Relaxed structures: ZrSnSe4

Sheets with different numbers of layers were taken from layered ZrSnSe4, stacked as in the bulk. Each sheet stands free in vacuum, and its atoms and in-plane lattice relaxed.

A sheet of ZrSnSe4 (P21/m), 1 layer, relaxed in HSE06+D3 (VASP):
12
Lattice="3.7914 0 0 0 13.2276 0 0 0 16.2681" pbc="T T F"
Se 2.844 12.723 6.456
Se 0.948 2.802 6.568
Se 2.844 6.17 6.637
Se 0.948 9.302 6.625
Zr 0.948 11.586 7.943
Sn 2.844 1.713 8.141
Sn 0.948 5.019 8.127
Zr 2.844 8.374 8.325
Se 0.948 0.562 9.631
Se 2.844 10.657 9.643
Se 2.844 3.93 9.7
Se 0.948 7.237 9.812

A sheet of ZrSnSe4 (P21/m), 1 layer, relaxed in rVV10 (our DFT code):
12
Lattice="3.8585 0 0 0 13.4764 0 0 0 16.2681" pbc="T T F"
Se 2.894 12.932 6.385
Se 0.965 2.849 6.513
Se 2.894 6.347 6.622
Se 0.965 9.432 6.626
Zr 0.965 11.777 7.86
Sn 0.965 5.116 8.111
Sn 2.894 1.742 8.157
Zr 2.894 8.558 8.408
Se 0.965 0.512 9.646
Se 2.894 10.903 9.642
Se 2.894 4.009 9.755
Se 0.965 7.403 9.883

A sheet of ZrSnSe4 (P21/m), 1 layer, relaxed in r2SCAN+D3(BJ) (our DFT code):
12
Lattice="3.805 0 0 0 13.2618 0 0 0 16.2681" pbc="T T F"
Se 2.854 12.758 6.46
Se 0.951 2.808 6.559
Se 2.854 6.186 6.625
Se 0.951 9.334 6.622
Zr 0.951 11.617 7.947
Sn 2.854 1.717 8.144
Sn 0.951 5.032 8.124
Zr 2.854 8.394 8.321
Se 0.951 0.563 9.643
Se 2.854 10.678 9.646
Se 2.854 3.942 9.709
Se 0.951 7.254 9.808

A sheet of ZrSnSe4 (P21/m), 2 layers, relaxed in HSE06+D3 (VASP):
24
Lattice="3.7904 0 0 0 13.2224 0 0 0 22.4272" pbc="T T F"
Se 2.843 12.738 6.355
Se 0.948 2.806 6.458
Se 2.843 6.171 6.492
Se 0.948 9.341 6.477
Zr 0.948 11.599 7.845
Sn 2.843 1.725 8.036
Sn 0.948 5.034 7.994
Zr 2.843 8.388 8.159
Se 0.948 0.579 9.532
Se 2.843 10.646 9.524
Se 2.843 3.954 9.575
Se 0.948 7.26 9.649
Se 2.843 6.199 12.778
Se 0.948 2.813 12.903
Se 0.948 9.505 12.852
Se 2.843 12.88 12.895
Zr 0.948 5.07 14.268
Sn 2.843 8.425 14.433
Sn 0.948 11.734 14.391
Zr 2.843 1.86 14.582
Se 0.948 7.288 15.936
Se 2.843 4.118 15.951
Se 2.843 10.653 15.969
Se 0.948 0.72 16.072

A sheet of ZrSnSe4 (P21/m), 2 layers, relaxed in rVV10 (our DFT code):
24
Lattice="3.8632 0 0 0 13.4977 0 0 0 22.4272" pbc="T T F"
Se 2.897 12.973 6.423
Se 0.966 2.841 6.534
Se 0.966 9.517 6.547
Se 2.897 6.329 6.565
Zr 0.966 11.813 7.897
Sn 0.966 5.135 8.091
Sn 2.897 1.751 8.187
Zr 2.897 8.585 8.282
Se 2.897 10.876 9.638
Se 0.966 0.521 9.692
Se 2.897 4.043 9.757
Se 0.966 7.459 9.782
Se 2.897 6.28 12.645
Se 0.966 9.696 12.67
Se 2.897 13.218 12.735
Se 0.966 2.863 12.789
Zr 0.966 5.154 14.145
Sn 0.966 11.988 14.24
Sn 2.897 8.604 14.336
Zr 2.897 1.926 14.53
Se 2.897 4.222 15.88
Se 0.966 7.41 15.862
Se 2.897 10.898 15.893
Se 0.966 0.766 16.004

A sheet of ZrSnSe4 (P21/m), 2 layers, relaxed in r2SCAN+D3(BJ) (our DFT code):
24
Lattice="3.8044 0 0 0 13.2573 0 0 0 22.4272" pbc="T T F"
Se 2.853 12.773 6.448
Se 0.951 2.81 6.531
Se 0.951 9.382 6.548
Se 2.853 6.184 6.555
Zr 0.951 11.632 7.942
Sn 2.853 1.727 8.12
Sn 0.951 5.047 8.07
Zr 2.853 8.41 8.222
Se 0.951 0.582 9.633
Se 2.853 10.66 9.613
Se 2.853 3.967 9.667
Se 0.951 7.283 9.715
Se 2.853 6.211 12.712
Se 0.951 2.834 12.814
Se 0.951 9.528 12.76
Se 2.853 12.912 12.794
Zr 0.951 5.084 14.206
Sn 0.951 11.767 14.307
Sn 2.853 8.447 14.357
Zr 2.853 1.862 14.485
Se 2.853 4.113 15.879
Se 0.951 7.31 15.872
Se 2.853 10.684 15.896
Se 0.951 0.722 15.979
